Computed properties of Ba2Sr2SnS5 (P1)

This crystal was modelled from Sr4PbS5 (I4/m) by replacing Pb by Sn, then replacing 50% of the Sr by Ba in an ordered pattern, then rearranging the Ba and Sr atoms into a pattern of space group P1.

VASP relaxed the cell in PBEsol, with PBE PAW potentials (S, Sr_sv, Sn_d, Ba_sv_GW), a 520 eV cutoff, Gaussian smearing of 0.02 eV. That geometry also served for the hybrid HSE06 (VASP).

Computing times, on virtual CPUs of a shared AMD EPYC server
Method | k-points | One run
PBEsol (VASP) | 3×3×2 | not given
r2SCAN (GPAW) | 3×3×2 | 31 min on 8 CPUs
ωB97X (VASP) | 2×2×1 | not given
HSE06 (VASP) | 2×2×1 | not given
One run is the wall time to compute the 20-atom cell from scratch, at fixed geometry with those k-points, plus any analysis of its bands, orbitals and charges, which differs between methods.

The formation energy's elemental references include the S8 molecule.

The crystal is triclinic (P1). Its primitive cell in POSCAR format:
Ba2Sr2SnS5
1.0
-4.8141 4.8039 3.044
4.817 4.794 3.0637
-4.8393 4.8403 -9.2285
S Ba Sr Sn
10 4 4 2
Direct
0.2311 0.9946 0.7764
0.7211 0.0079 0.2868
0.3432 0.7953 0.0356
0.8452 0.7915 0.549
0.6406 0.1985 0.9411
0.1534 0.2112 0.4494
0.0516 0.39 0.1436
0.5451 0.4067 0.6485
0.9591 0.6089 0.845
0.4582 0.6125 0.3599
0.7042 0.5996 0.0963
0.102 0.8013 0.3004
0.9022 0.1974 0.6965
0.4073 0.1986 0.1959
0.2049 0.6011 0.601
0.2992 0.395 0.8925
0.7987 0.4021 0.4027
0.6015 0.8003 0.7962
0.0224 0.9883 0.9878
0.509 0.9992 0.4955

At 0 K, the machine-learned potential PET-OMat-S finds no imaginary vibration in a supercell of 80 atoms.

Method | Band gap (eV) | Formation energy (eV/atom) | Volume per atom (Å³)
PBEsol | 1.62 | −1.811 | 28.41
HSE06 | 2.36 | n/a | n/a

In PBEsol the gap is nearly direct in this ordered cell; the valence edge is mainly S p and Sn s; the conduction edge is mainly Ba d and Sr d. ωB97X typically makes a semiconductor's gap 4.2 eV too wide. The hybrid ωB97X in the program VASP disagrees on the band gap, giving 6.76 eV.